Relaxed structures from a DFT study of interstitial N in BaTiO3 (P4mm)

They can include metastable forms and reference structures, such as a clean host or a free molecule. Learned potentials proposed many of the starting structures, and made any amorphous part.

A periodic cell (Ba26NO78Ti26, charge -1), relaxed in r2SCAN:
131
Lattice="11.9159 3.972 0 0 11.9159 -4.1134 3.972 0 12.3402" pbc="T T T"
N 5.96 11.811 -2.461
Ti 1.983 9.92 -2.177
Ti 5.934 9.887 -2.241
Ti 9.895 9.921 -2.173
Ti 9.913 13.894 -2.18
O 7.951 13.917 -2.058
O 1.96 7.938 -2.012
O 5.951 7.88 -2.034
O 3.934 9.887 -2.02
O 7.975 9.878 -2.022
O 11.912 9.923 -2.013
O 1.97 11.919 -2.014
O 9.931 11.916 -2.016
O 11.908 13.903 -2.018
O 5.943 12.328 -1.168
Ba 3.959 3.976 -0.054
Ba 7.941 3.974 -0.055
Ba 3.96 7.943 -0.048
Ba 7.938 7.939 -0.046
Ba 11.902 7.941 -0.044
Ba 11.909 11.915 -0.037
O 1.962 1.981 0.089
O 1.973 5.961 0.104
O 5.951 5.963 0.089
O 9.927 5.956 0.099
O 1.956 9.915 0.121
O 5.952 9.904 0.085
O 9.94 9.914 0.118
Ba 3.829 11.901 0.054
Ba 8.062 11.909 0.051
O 9.933 13.906 0.131
Ti 1.981 1.977 1.932
Ti 5.945 2.002 1.915
Ti 1.98 5.945 1.945
Ti 9.919 5.947 1.943
Ti 5.949 5.951 1.931
Ti 5.946 9.936 1.912
Ti 1.96 9.907 1.972
Ti 9.934 9.91 1.969
Ti 9.922 13.915 1.992
O 3.956 2 2.05
O 1.976 3.968 2.091
O 5.953 3.998 2.053
O 9.928 3.971 2.092
O 3.965 5.96 2.091
O 7.941 5.96 2.091
O 11.907 5.957 2.091
O 1.977 7.937 2.108
O 5.953 7.948 2.091
O 9.928 7.937 2.104
O 3.967 9.93 2.091
O 7.946 9.929 2.093
O 11.919 9.92 2.104
O 5.952 11.928 2.071
O 9.942 11.909 2.118
O 11.919 13.898 2.118
Ba 3.952 3.975 4.073
Ba 7.952 3.978 4.078
Ba 11.892 3.965 4.077
Ba 3.972 7.939 4.067
Ba 7.931 7.938 4.068
Ba 11.909 7.932 4.074
Ba 3.965 11.911 4.075
Ba 7.942 11.915 4.079
Ba 11.898 11.915 4.082
O 1.971 1.988 4.229
O 5.951 5.94 4.22
O 9.929 5.95 4.21
O 5.948 9.929 4.207
O 9.926 9.916 4.204
O 13.897 9.923 4.206
O 9.928 13.898 4.229
O 13.908 13.897 4.199
O 5.951 2.23 4.34
Ti 5.938 9.92 6.044
Ti 13.898 9.925 6.048
Ti 13.898 13.903 6.044
Ti 5.945 2.009 6.102
Ti 5.945 5.941 6.069
Ti 9.916 5.962 6.059
Ti 13.883 5.964 6.082
Ti 9.918 9.921 6.061
Ti 9.917 13.912 6.122
O 3.949 1.991 6.239
O 7.961 1.992 6.247
O 9.934 3.974 6.22
O 13.88 3.969 6.231
O 3.962 5.957 6.204
O 7.944 5.96 6.205
O 11.91 5.958 6.213
O 5.946 7.947 6.204
O 9.925 7.932 6.184
O 13.894 7.944 6.213
O 3.968 9.924 6.2
O 7.933 9.922 6.19
O 11.918 9.923 6.192
O 5.932 11.911 6.19
O 9.923 11.896 6.204
O 13.915 11.911 6.184
O 11.933 13.898 6.186
O 5.952 4.023 6.31
Ba 7.897 11.914 8.138
Ba 11.945 11.921 8.133
Ba 3.956 3.979 8.204
Ba 7.944 3.973 8.208
Ba 11.901 3.964 8.196
Ba 3.964 7.938 8.187
Ba 7.912 7.925 8.17
Ba 11.917 7.925 8.17
Ba 3.961 11.907 8.185
O 5.94 1.988 8.331
O 5.942 5.975 8.336
O 9.921 5.961 8.3
O 13.893 5.954 8.325
O 9.921 9.827 8.258
O 5.939 9.923 8.321
O 13.9 9.924 8.319
O 13.91 13.896 8.314
Ti 5.937 1.987 10.17
Ti 5.935 5.962 10.173
Ti 9.915 5.958 10.151
Ti 13.889 5.958 10.169
O 3.962 1.975 10.321
O 7.919 1.981 10.304
O 5.94 3.968 10.323
O 9.925 3.982 10.287
O 13.908 3.964 10.314
O 7.927 5.95 10.316
O 11.919 5.945 10.311
O 13.909 7.927 10.319
O 9.924 2.077 12.305

A periodic cell (Ba26NO78Ti26, charge -1), relaxed in r2SCAN:
131
Lattice="11.9159 3.972 0 0 11.9159 -4.1134 3.972 0 12.3402" pbc="T T T"
O 12.066 13.905 -2.367
Ti 1.954 9.926 -2.226
Ti 5.939 9.926 -2.17
Ti 9.918 9.934 -2.164
Ti 9.882 13.899 -2.156
O 7.902 13.912 -2.109
O 0.016 5.952 -2.018
O 2.025 7.932 -2.029
O 5.977 7.942 -2.005
O 4.035 9.928 -2.017
O 7.964 9.921 -2.007
O 2.028 11.932 -2.031
O 5.968 11.924 -2.02
O 9.911 11.908 -2.043
O 10.821 13.906 -0.503
Ba 3.98 3.98 -0.038
Ba 7.948 3.981 -0.038
Ba 11.917 7.942 -0.028
Ba 3.972 7.953 -0.037
Ba 7.953 7.95 -0.023
Ba 11.972 11.781 -0.003
Ba 3.977 11.908 -0.039
Ba 7.911 11.873 -0.021
O 2 1.998 0.094
O 5.936 1.991 0.077
O 2.023 5.936 0.116
O 5.958 5.972 0.108
O 9.936 5.97 0.099
O 1.971 9.932 0.095
O 5.954 9.918 0.122
O 9.938 9.926 0.117
N 9.645 13.9 0.221
Ti 2.008 1.98 1.932
Ti 5.969 1.982 1.93
Ti 5.957 5.966 1.95
Ti 9.931 5.955 1.948
Ti 1.949 9.93 1.932
Ti 2.003 5.936 1.968
Ti 5.943 9.922 1.969
Ti 9.924 9.941 1.977
O 3.982 1.996 2.094
O 2.008 3.971 2.108
O 5.954 3.982 2.096
O 9.908 3.995 2.072
O 3.982 5.963 2.113
O 7.942 5.971 2.101
O 11.934 5.969 2.092
O 1.987 7.946 2.099
O 5.954 7.944 2.112
O 9.935 7.936 2.114
O 3.974 9.931 2.1
O 7.944 9.916 2.112
O 11.943 9.909 2.108
O 5.96 11.917 2.112
Ti 9.885 13.898 2.094
O 11.903 13.903 2.102
O 9.938 11.855 2.187
Ba 3.986 3.971 4.082
Ba 7.91 4.01 4.087
Ba 11.98 4.108 4.106
Ba 7.951 7.944 4.085
Ba 11.921 7.945 4.082
Ba 3.965 7.956 4.082
Ba 3.966 11.902 4.085
Ba 7.933 11.894 4.107
Ba 11.931 11.909 4.097
O 2.028 2.011 4.238
O 5.975 1.984 4.234
O 5.951 5.973 4.223
O 9.937 5.958 4.233
O 5.96 9.926 4.225
O 9.952 9.906 4.227
O 13.917 9.921 4.217
O 9.93 13.902 4.247
O 13.899 13.903 4.244
Ti 5.95 1.981 6.077
Ti 9.927 5.938 6.089
Ti 5.953 5.967 6.066
Ti 13.917 5.973 6.089
Ti 5.962 9.926 6.093
Ti 9.935 9.913 6.068
Ti 13.906 9.927 6.064
Ti 9.931 13.897 6.096
Ti 13.899 13.903 6.112
O 3.985 1.988 6.233
O 5.962 3.974 6.217
O 13.906 3.979 6.215
O 3.98 5.952 6.213
O 7.943 5.969 6.218
O 11.941 5.976 6.224
O 5.963 7.942 6.214
O 9.944 7.948 6.23
O 13.922 7.949 6.226
O 3.989 9.932 6.212
O 7.971 9.927 6.181
O 11.938 9.924 6.211
O 5.966 11.923 6.208
O 9.942 11.912 6.216
O 13.912 11.905 6.21
O 11.911 13.903 6.217
O 7.937 1.985 6.29
O 9.937 4.029 6.298
Ba 3.977 3.976 8.205
Ba 7.938 3.981 8.218
Ba 11.932 3.977 8.214
Ba 3.969 7.938 8.176
Ba 7.964 7.938 8.186
Ba 11.925 7.944 8.197
O 6.092 9.928 8.244
Ba 7.959 11.917 8.181
Ba 11.924 11.909 8.185
O 5.953 1.988 8.335
O 5.968 5.953 8.325
O 9.942 5.973 8.349
O 13.914 5.964 8.333
O 9.946 9.926 8.324
O 13.911 9.921 8.33
O 13.893 13.906 8.264
Ti 5.961 1.985 10.174
Ti 5.965 5.96 10.166
Ti 9.937 5.967 10.186
Ti 13.906 5.964 10.182
O 3.98 1.997 10.325
O 7.945 1.989 10.326
O 5.967 3.974 10.325
O 9.938 3.976 10.334
O 13.911 3.984 10.325
O 7.957 5.954 10.323
O 11.93 5.963 10.332
O 13.911 7.943 10.331
Ba 3.974 0.007 12.287

A periodic cell (Ba12NO36Ti12, charge -1), relaxed in r2SCAN:
61
Lattice="-3.972 -7.944 -4.1134 3.972 -7.944 4.1134 -7.944 3.972 4.1134" pbc="T T T"
Ti -5.989 -5.989 -2.153
Ti -2.008 -5.977 -2.051
O -3.951 -9.94 -2.03
O -1.973 -8.012 -1.966
O -5.953 -7.93 -1.98
O -7.905 -5.966 -2.002
O -3.943 -5.982 -2.009
O -1.977 -3.837 -1.673
Ba -0.172 -11.886 -0.068
Ba -3.999 -7.976 -0.018
Ba -7.9 -4.023 -0.021
Ba -4.008 -3.976 0.012
O -1.995 -13.92 0.107
O -1.978 -9.931 0.088
O -5.934 -5.982 0.122
O -1.978 -5.998 0.064
O -9.917 -5.949 0.084
O -5.956 -2.001 0.11
O -2.01 -1.916 0.162
Ti -2.029 -9.951 1.95
Ti -1.978 -5.972 1.931
Ti -5.985 -9.983 1.994
O -3.906 -9.932 2.019
Ti -5.974 -6.026 1.974
Ti -9.976 -5.937 1.953
Ti -5.994 -2.016 1.978
Ti -2.038 -2.006 2.013
O -5.929 -11.936 2.053
O -1.962 -11.923 2.107
O 0.015 -9.921 2.097
O -5.944 -7.977 2.081
O -1.953 -7.946 2.087
O 1.985 -7.92 2.091
O -7.91 -5.984 2.089
O -3.941 -5.975 2.096
O -0.015 -5.964 2.076
O -5.953 -3.984 2.126
O -1.982 -3.993 2.07
O 1.971 -3.99 2.069
O -7.939 -2.007 2.092
O -3.977 -1.999 2.114
O -5.938 -0.007 2.103
N -5.946 -10.207 3.992
Ba 0 -7.956 4.088
Ba 3.907 -7.974 4.087
Ba -3.822 -7.895 4.055
Ba -7.937 -4.012 4.097
Ba -3.984 -4.004 4.08
Ba -0.01 -3.985 4.07
O -1.981 -2.022 4.123
Ba -7.935 0.017 4.113
Ba -3.976 -0.017 4.087
O -5.949 -6.021 4.239
O -1.946 -5.947 4.215
O -5.992 -1.997 4.173
O -5.966 -8.962 4.606
Ti -5.96 -2.019 6.037
Ti -6.012 -6.025 6.11
Ti -2.012 -5.965 6.086
O -4.011 -1.996 6.112
O -3.912 -5.946 6.211

A periodic cell (Ba12NO36Ti12, charge +1, atomic moments summing to 1.6 μB), relaxed in r2SCAN:
61
Lattice="-3.972 -7.944 -4.1134 3.972 -7.944 4.1134 -7.944 3.972 4.1134" pbc="T T T"
Ti -5.927 -5.767 -2.194
O -2.008 -7.965 -2.001
O -7.92 -6.004 -2.022
O -4.041 -5.987 -2.017
O -2.008 -4.021 -2.034
N -6.018 -7.869 -1.479
Ba -3.878 -7.946 0.05
Ba -7.936 -3.96 -0.006
Ba -3.972 -3.997 -0.034
O -1.994 -13.799 0.071
O -5.958 -9.986 0.101
O -1.991 -9.94 0.106
Ba -8.047 -7.943 0.108
O -9.926 -5.959 0.12
O -1.981 -5.969 0.112
O -5.964 -5.878 0.147
O -1.983 -2.171 0.062
O -5.952 -2.001 0.12
O -1.939 -0.09 1.389
Ti -5.901 -9.905 1.935
Ti -1.943 -9.908 1.944
Ti -1.958 -2.218 1.926
Ti -1.952 -6.02 1.953
Ti -9.91 -5.928 1.977
Ti -5.917 -5.925 1.964
Ti -9.888 -1.975 1.95
Ti -5.898 -1.98 1.963
O -5.924 -11.964 2.085
O -2.009 -11.893 2.115
O -0.043 -9.953 2.095
O -7.954 -9.95 2.102
O -3.981 -9.939 2.101
O -5.961 -7.964 2.083
O -2.005 -7.966 2.097
O -7.974 -5.961 2.119
O -3.981 -5.977 2.109
O -0.036 -5.987 2.099
O -5.945 -3.969 2.143
O -1.996 -4.036 2.119
O 1.954 -3.986 2.105
O -7.966 -2.01 2.098
O -3.942 -1.98 2.104
O -0.062 -1.992 2.107
O -5.953 -0.03 2.122
O 1.979 -7.981 2.162
Ba -7.821 -11.923 3.995
Ba -0.073 -7.971 4.017
Ba -3.961 -7.951 4.097
Ba -7.906 -7.928 4.065
Ba -7.905 -3.984 4.081
Ba -3.966 -3.997 4.113
Ba 0 -3.963 4.081
Ba -7.897 -0.033 4.063
O -5.952 -9.945 4.215
O -5.953 -5.968 4.245
O -1.971 -5.99 4.213
O -5.952 -2.015 4.257
Ti -5.9 -5.964 6.1
Ti -1.916 -5.964 6.054
Ti -5.923 -1.986 6.122
O -3.979 -5.989 6.207

A periodic cell (Ba26NO78Ti26, charge +3), relaxed in r2SCAN:
131
Lattice="11.9159 3.972 0 0 11.9159 -4.1134 3.972 0 12.3402" pbc="T T T"
Ba 0.041 11.901 -4.083
Ti 2.003 9.901 -2.154
Ti 5.958 9.913 -2.151
Ti 9.945 13.989 -2.16
Ti 9.956 10.132 -2.116
O 5.969 7.942 -2
O 2.008 7.968 -1.999
O 8.037 9.847 -1.988
O 4.006 9.938 -2.013
O 11.935 9.983 -1.958
O 2.003 11.932 -2.009
O 6.009 11.9 -2.004
O 9.938 11.94 -2.004
O 7.962 13.91 -2.007
O 11.927 13.915 -2.016
Ba 7.89 3.93 0.048
Ba 4.01 3.995 0.016
O 9.934 5.959 0.041
Ba 3.983 7.961 -0.023
Ba 7.921 7.971 0.029
Ba 3.992 11.906 -0.034
Ba 7.949 11.929 -0.024
Ba 11.964 11.954 0.004
O 1.974 2.014 0.101
O 5.972 1.977 0.123
O 5.957 5.968 0.134
O 2.008 9.946 0.12
O 5.978 9.943 0.117
O 9.963 9.91 0.095
O 9.941 13.911 0.098
O 2.028 5.995 0.18
Ba 12.063 8.082 0.343
Ti 9.949 6.004 1.937
Ti 9.934 13.929 1.929
Ti 2.032 1.959 1.974
Ti 5.981 1.966 1.965
Ti 2.077 6.023 2.027
Ti 5.995 5.971 1.97
Ti 2.005 9.939 1.955
Ti 5.97 9.942 1.956
Ti 9.938 9.994 1.966
O 3.984 1.972 2.099
O 5.972 3.974 2.112
O 9.942 3.983 2.085
O 3.996 5.985 2.142
O 7.972 5.965 2.084
O 11.918 5.963 2.097
O 9.941 7.935 2.094
O 2.016 7.972 2.135
O 5.984 7.965 2.104
O 7.961 9.95 2.103
O 3.991 9.96 2.115
O 11.91 9.968 2.148
O 5.979 11.938 2.108
O 9.932 11.921 2.085
O 11.925 13.911 2.096
O 2.03 3.984 2.155
Ba 4.004 3.974 4.06
Ba 7.961 3.99 4.078
Ba 11.928 3.981 4.074
Ba 4.014 7.968 4.084
Ba 7.973 7.977 4.075
Ba 11.925 7.955 4.101
Ba 4 11.924 4.055
Ba 7.967 11.931 4.077
Ba 11.926 11.921 4.072
O 1.996 1.98 4.211
O 5.974 1.977 4.203
O 5.998 5.991 4.191
O 9.943 5.973 4.209
O 9.935 9.948 4.223
O 5.975 9.971 4.24
O 13.918 9.952 4.215
O 9.946 13.904 4.226
O 13.916 13.906 4.237
Ti 5.986 1.977 6.031
Ti 13.904 5.933 6.034
Ti 6.006 6.007 6.014
Ti 9.94 5.983 6.044
Ti 13.901 9.912 6.042
Ti 5.982 9.955 6.072
Ti 9.94 9.951 6.062
Ti 13.949 13.799 6.064
Ti 10.033 13.909 6.061
O 3.983 1.993 6.2
O 7.954 1.994 6.212
O 6.001 3.993 6.163
O 9.935 3.982 6.2
O 13.91 3.991 6.227
O 3.998 5.996 6.169
O 7.96 5.986 6.204
O 11.932 5.97 6.212
O 5.982 7.975 6.204
O 9.943 7.963 6.217
O 13.912 7.961 6.2
O 3.984 9.935 6.226
O 11.94 9.94 6.216
O 7.945 9.977 6.225
O 9.954 11.924 6.225
O 13.916 11.913 6.237
O 5.885 12.001 6.245
O 11.933 13.902 6.222
Ba 4.07 4.052 7.906
Ba 11.872 3.936 8.119
Ba 7.958 3.99 8.162
Ba 4.013 7.951 8.19
Ba 7.947 7.955 8.189
Ba 11.909 7.95 8.172
Ba 7.977 11.905 8.219
Ba 11.923 11.91 8.202
O 9.924 5.96 8.339
O 5.975 9.943 8.342
O 13.916 13.9 8.349
O 5.936 2.029 8.399
O 13.873 5.923 8.439
O 5.966 5.964 8.356
O 9.962 9.928 8.351
O 13.953 9.893 8.392
Ti 6.175 2.021 10.229
Ti 13.6 5.655 10.244
Ti 5.914 5.937 10.193
Ti 9.816 5.96 10.174
O 7.979 1.98 10.335
O 9.931 3.967 10.335
O 7.945 5.972 10.345
N 15.414 7.466 10.326
O 3.762 2.239 10.365
O 13.905 3.899 10.377
O 6.018 3.989 10.385
O 11.845 5.951 10.373
O 14.158 7.73 10.364

A periodic cell (Ba12NO36Ti12, atomic moments summing to 0.8 μB), relaxed in r2SCAN:
61
Lattice="-3.972 -7.944 -4.1134 3.972 -7.944 4.1134 -7.944 3.972 4.1134" pbc="T T T"
Ti -2.038 -9.933 -2.108
Ti -5.959 -5.9 -2.121
O -1.959 -11.905 -1.985
O -3.921 -9.92 -1.986
O -5.904 -7.922 -1.986
O -1.952 -7.922 -1.994
O -7.886 -5.95 -1.997
O -3.916 -5.939 -1.998
O -1.953 -3.941 -1.985
Ba -7.92 -7.912 0.026
Ba -3.972 -7.919 -0.014
Ba -0.004 -7.939 0.02
Ba -8.017 -4.066 -0.004
Ba -3.9 -4.03 0
Ba -0.024 -3.931 0.038
O -1.937 -13.867 0.119
O -5.955 -9.913 0.12
O -1.977 -9.921 0.054
O -9.934 -5.965 0.132
O -1.959 -5.96 0.144
O -5.93 -5.924 0.127
O -2.002 -1.963 0.128
N -5.382 -1.931 0.383
Ti -1.96 -9.889 1.909
Ti -5.899 -9.942 1.956
O -4.015 -9.919 1.957
O 0.03 -9.924 2.039
Ti -5.982 -5.956 1.987
Ti -1.983 -5.918 1.993
Ti -9.931 -1.992 1.967
Ti -2.045 -1.932 2.01
O -5.948 -11.904 2.127
O -1.939 -11.914 2.104
O -7.949 -9.912 2.133
O -1.947 -7.972 2.117
O -5.941 -7.905 2.124
O 2.014 -7.922 2.136
O -7.894 -5.933 2.12
O -3.927 -5.939 2.124
O 0.043 -5.95 2.125
O -1.946 -3.99 2.132
O -5.945 -3.924 2.149
O -7.924 -1.959 2.191
O -5.953 0.025 2.161
Ti -6.025 -1.994 2.26
O -3.852 -1.968 2.299
O -2.569 -9.964 3.858
Ba -7.932 -11.907 4.113
Ba -7.913 -7.934 4.094
Ba -4.024 -7.855 4.105
Ba 0.085 -7.827 4.11
Ba -3.943 -3.972 4.143
Ba -0.006 -3.962 4.105
O -5.906 -9.915 4.24
O -1.969 -5.963 4.249
O -5.935 -5.917 4.244
O -5.917 -1.964 4.242
Ti -2.032 -5.985 6.107
Ti -5.997 -5.95 6.107
O -3.94 -5.944 6.241
Ti -5.919 -1.97 6.153

A periodic cell (Ba12NO36Ti12, charge +3), relaxed in HSE06:
61
Lattice="-3.972 -7.944 -4.1134 3.972 -7.944 4.1134 -7.944 3.972 4.1134" pbc="T T T"
Ti -5.847 -5.997 -2.062
O -2.006 -11.867 -1.964
O -4.014 -9.929 -1.97
O -2.015 -7.884 -1.971
O -5.949 -7.945 -1.919
O -8.004 -5.957 -1.928
O -3.993 -5.941 -1.911
O -2.085 -3.862 -1.938
Ba -3.966 -7.958 -0.005
Ba -8.035 -4.037 0.067
Ba -3.971 -3.977 0.055
O -5.976 -1.976 0.056
O -6.001 -9.934 0.156
O -9.976 -5.971 0.177
O -5.949 -5.997 0.161
O -1.956 -5.971 0.217
O -2.015 -1.938 0.168
O -1.965 -13.884 0.259
O -2.07 -9.999 0.27
Ti -6.112 -9.888 1.947
Ti -5.981 -5.979 1.944
Ti -5.926 -1.916 1.883
Ti -2.34 -10.243 2.047
Ti -9.967 -6.051 1.964
Ti 1.897 -6.045 1.966
Ti -1.998 -5.756 1.998
Ti -9.931 -2.011 1.964
Ti -1.951 -1.93 1.971
O -7.958 -9.903 2.145
N -0.524 -8.447 2.096
O -1.742 -8.176 2.149
O -5.97 -7.955 2.144
O -7.944 -5.963 2.118
O -3.893 -6.042 2.146
O -5.926 -4.01 2.074
O -2.014 -3.949 2.125
O -4.001 -1.975 2.099
O -7.971 -1.946 2.077
O -5.969 -0.053 2.102
O -2.022 -11.985 2.236
O -4.079 -9.965 2.19
O -0.256 -9.661 2.153
O 2.022 -7.917 2.188
O 0.003 -5.905 2.185
Ba -7.865 -3.898 3.789
Ba -7.92 -11.898 4.117
Ba -7.955 -7.934 4.082
Ba -4.028 -7.934 4.146
Ba -0.042 -3.999 4.06
Ba -4.022 -3.945 4.074
Ba -7.925 -0.021 4.074
Ba -4.031 -0.016 4.128
O -6.016 -9.902 4.299
O -1.973 -5.985 4.251
O -5.989 -5.924 4.324
O -5.988 -2 4.291
Ba 0.124 -7.794 4.454
Ti -5.76 -5.956 6.115
Ti -1.925 -5.87 6.072
O -3.972 -5.984 6.241
O -2.032 -4.005 6.238

A periodic cell (Ba12NO36Ti12, charge +2, net moment 1 μB), relaxed in HSE06:
61
Lattice="-3.972 -7.944 -4.1134 3.972 -7.944 4.1134 -7.944 3.972 4.1134" pbc="T T T"
Ti -2.262 -6.228 -2.175
Ti -6.083 -5.93 -2.186
O -1.969 -11.939 -1.955
O -4.013 -9.946 -1.954
O -7.934 -5.952 -1.999
O -4.027 -6.009 -1.976
O -2.005 -8.006 -1.944
Ba -7.942 -3.977 -0.06
Ba -4.035 -8.001 0.02
Ba -0.003 -7.939 0.011
Ba -3.977 -3.989 -0.007
O -2.008 -13.929 0.13
O -5.996 -9.959 0.142
O -1.963 -9.972 0.123
O -2.025 -6.009 0.128
O -5.994 -5.946 0.147
O -1.973 -2.012 0.144
O -9.914 -5.966 0.211
O -5.962 -1.987 0.17
Ba 0.083 -3.884 0.263
Ti -6.019 -10.039 1.941
Ti -2.013 -9.957 1.914
Ti -5.958 -5.989 1.933
Ti -1.965 -5.915 1.906
Ti -9.84 -6.007 2.002
Ti -5.793 -2.004 1.958
Ti -1.924 -1.926 1.953
N -8.431 -0.508 2.026
O -1.975 -11.953 2.114
O -5.961 -11.899 2.108
O -7.965 -9.958 2.116
O -3.944 -9.961 2.079
O 0.093 -10.036 2.12
O -1.93 -8.018 2.077
O 1.97 -7.967 2.105
O -5.987 -7.912 2.099
O 0.003 -5.972 2.1
O -4.006 -5.928 2.072
O -1.988 -4.031 2.108
O -6.046 -3.906 2.141
O -3.987 -2.031 2.109
O -5.891 0 2.15
O -2.015 -0.048 2.121
O -7.967 -5.958 2.153
O -8.17 -1.818 2.17
O -9.749 -0.238 2.169
Ba -3.922 -7.914 3.765
Ba -7.93 -7.962 4.08
Ba -0.025 -7.947 4.06
Ba -3.966 -4.004 4.056
Ba -0.044 -3.999 4.107
Ba -3.953 -0.003 4.091
O -6.04 -10.027 4.266
O -5.935 -5.979 4.284
O -2.008 -5.999 4.256
O -5.967 -1.973 4.271
Ti -2.079 -6.066 6.049
Ti -5.975 -5.822 6.064
Ti -5.946 -1.96 6.065
O -3.953 -5.915 6.259
Ba -4.014 -4.026 8.153

A periodic cell (Ba12NO36Ti12, charge +1, net moment 2 μB), relaxed in HSE06:
61
Lattice="-3.972 -7.944 -4.1134 3.972 -7.944 4.1134 -7.944 3.972 4.1134" pbc="T T T"
Ti -6.001 -5.921 -2.175
O -1.969 -11.823 -2.025
O -3.923 -9.886 -2.026
O -5.954 -7.938 -2.016
O -1.984 -7.837 -1.955
O -7.902 -5.961 -2.021
O -3.962 -5.939 -1.885
O -1.983 -3.881 -1.823
Ti -2.057 -6.012 -1.678
Ba -0.141 -11.817 -0.031
Ba -0.009 -7.968 0.043
Ba -4.034 -7.934 0.007
Ba -7.845 -4.046 -0.018
Ba -4.052 -3.918 0.023
Ba -0.016 -3.926 0.027
O -1.946 -13.872 0.133
O -1.992 -9.891 0.127
O -1.985 -5.957 0.142
O -9.924 -5.875 0.107
O -1.993 -1.943 0.138
O -5.967 -5.973 0.184
O -6.015 -1.984 0.153
Ti -6.076 -9.83 1.748
Ti -2.109 -9.879 1.945
Ti -10.021 -5.982 1.937
Ti 1.883 -10.019 1.996
O -7.896 -9.912 2.035
O -3.948 -9.925 2.031
Ti -6.057 -5.895 1.993
Ti -6.075 -1.894 1.971
Ti -2.106 -1.923 1.958
O -1.976 -11.909 2.112
O 0.034 -9.907 2.125
O -5.948 -8.014 2.086
O -1.981 -7.949 2.128
O 2.005 -7.875 2.117
O -3.921 -5.967 2.14
O -7.915 -5.934 2.124
O 0.055 -5.933 2.122
O -5.966 -4.023 2.138
O -1.986 -4.002 2.117
O -3.96 -1.987 2.098
O -5.961 -0.049 2.104
Ti -2.086 -5.904 2.155
O -7.968 -1.962 2.153
O -5.868 -10.441 3.727
Ba -4.049 0.054 4.045
Ba 3.866 -7.974 4.101
Ba -3.965 -7.887 4.117
Ba -0.036 -7.933 4.085
O -1.985 -5.998 4.142
Ba -4.069 -3.959 4.087
Ba -0.005 -3.953 4.056
O -2 -1.962 4.075
O -5.979 -1.971 4.231
O -5.968 -6.005 4.266
N -6.09 -9.523 4.499
O -1.969 -4.047 5.991
Ti -6.043 -2.044 6.049
Ti -2.055 -5.841 6.056
O -3.898 -5.944 6.209

A periodic cell (Ba12NO36Ti12, net moment 1 μB), relaxed in HSE06:
61
Lattice="-3.972 -7.944 -4.1134 3.972 -7.944 4.1134 -7.944 3.972 4.1134" pbc="T T T"
Ti -6.029 -5.976 -2.162
Ti -2.074 -9.828 -2.122
O -1.991 -11.951 -1.989
O -3.99 -9.932 -1.997
O -5.95 -7.89 -1.993
O -7.897 -5.92 -1.992
O -3.911 -5.908 -1.993
Ti -2.041 -5.85 -1.98
O -1.987 -3.867 -1.896
O -1.993 -8.073 -1.706
Ba -0.111 -11.861 -0.03
Ba -4.023 -7.933 -0.017
Ba -0.019 -7.928 -0.004
Ba -7.83 -4.047 -0.046
Ba -4.017 -3.928 0
Ba -0.015 -3.901 -0.007
O -1.997 -13.882 0.144
O -5.978 -9.886 0.066
O -5.937 -5.93 0.142
O -1.995 -5.886 0.1
O -5.977 -1.929 0.146
O -2.014 -9.974 0.169
O -9.943 -5.874 0.164
O -2.04 -1.957 0.17
O -9.954 -2.825 0.475
Ti -6.058 -9.965 1.888
Ti 1.873 -9.911 1.943
Ti -2.053 -5.951 1.949
Ti -2.09 -9.942 1.957
Ti -6.031 -6.033 1.966
Ti -6.028 -2.007 1.963
Ti -2.07 -2 1.981
O -1.962 -11.879 2.141
O -5.935 -11.833 2.076
O -7.92 -9.914 2.087
O -3.943 -9.897 2.116
O 0.013 -9.889 2.108
O -5.941 -7.867 2.057
O -1.989 -7.877 2.101
O 1.967 -7.931 2.111
O -7.901 -5.95 2.114
O -3.93 -5.908 2.119
O -0.004 -5.926 2.109
O -5.97 -3.872 2.118
O -2.005 -3.932 2.129
O -7.971 -1.922 2.116
O -3.99 -1.934 2.137
O -5.965 0.095 2.132
N -5.971 -9.58 4.093
Ba 3.784 -8.002 4.06
Ba -3.945 -7.864 4.091
Ba -0.05 -7.922 4.089
Ba -4.034 -3.959 4.081
Ba -0.043 -3.966 4.081
Ba -4.033 0.033 4.081
O -5.974 -5.954 4.236
O -5.991 -1.949 4.242
O -1.989 -5.92 4.258
Ti -2.069 -5.956 6.079
Ti -6.048 -1.923 6.055
O -3.933 -5.901 6.221

A periodic cell (Ba12NO36Ti12, charge -1), relaxed in HSE06:
61
Lattice="-3.972 -7.944 -4.1134 3.972 -7.944 4.1134 -7.944 3.972 4.1134" pbc="T T T"
N -3.949 -5.976 -2.706
Ti -5.861 -5.984 -2.263
O -1.973 -11.892 -2.034
O -3.948 -9.943 -2
O -5.911 -7.934 -2.028
O -1.998 -7.917 -2.041
O -1.996 -4.002 -2.044
O -3.993 -5.977 -1.314
Ba -7.929 -4.006 -0.069
O -1.95 -9.936 0.13
Ba -3.969 -8.084 0.059
O -9.925 -5.976 0.1
Ba -3.952 -3.871 0.056
O -5.924 -2.009 0.134
O -1.958 -2.013 0.147
O -5.94 -9.943 0.153
O -6.05 -5.964 0.176
O -1.886 -5.971 0.173
Ti -10.013 -2.039 1.832
Ti -1.977 -9.975 1.936
Ti -9.923 -5.995 1.9
Ti -5.946 -5.959 1.929
Ti -1.976 -5.982 1.932
Ti -6.007 -1.989 1.949
Ti -6.006 -9.96 1.998
Ti -1.971 -1.995 1.958
O -1.931 -11.952 2.08
O -7.901 -9.951 2.118
O -3.883 -9.977 2.086
O 0.045 -9.941 2.105
O -5.936 -7.956 2.099
O -1.957 -7.961 2.113
O 2.001 -7.949 2.074
O -3.962 -5.973 2.074
O 0.024 -5.972 2.088
O -7.968 -5.926 2.1
O -5.916 -3.978 2.123
O -1.961 -3.984 2.123
O -7.87 -2 2.074
O -3.904 -1.981 2.131
O -5.93 -0.024 2.101
O -3.997 1.963 2.056
Ba -7.948 -7.885 3.963
Ba -7.945 -3.98 4.044
Ba -7.936 -0.028 4.045
O -5.792 -9.96 4.097
Ba -3.957 -7.97 4.058
Ba 0.018 -7.973 4.062
O 1.851 -5.972 4.108
Ba -3.964 -3.978 4.073
Ba 0.003 -3.986 4.064
Ba -3.961 -0.023 4.058
O -5.959 -5.977 4.214
O -1.974 -5.988 4.22
O -5.949 -1.995 4.252
Ti -5.96 -6.039 6.006
Ti -1.932 -5.987 6.019
Ti -6.003 -2.048 6.086
O -3.982 -6.016 6.17
O -1.977 -4.008 6.193
Ba -3.973 -4.098 8.087
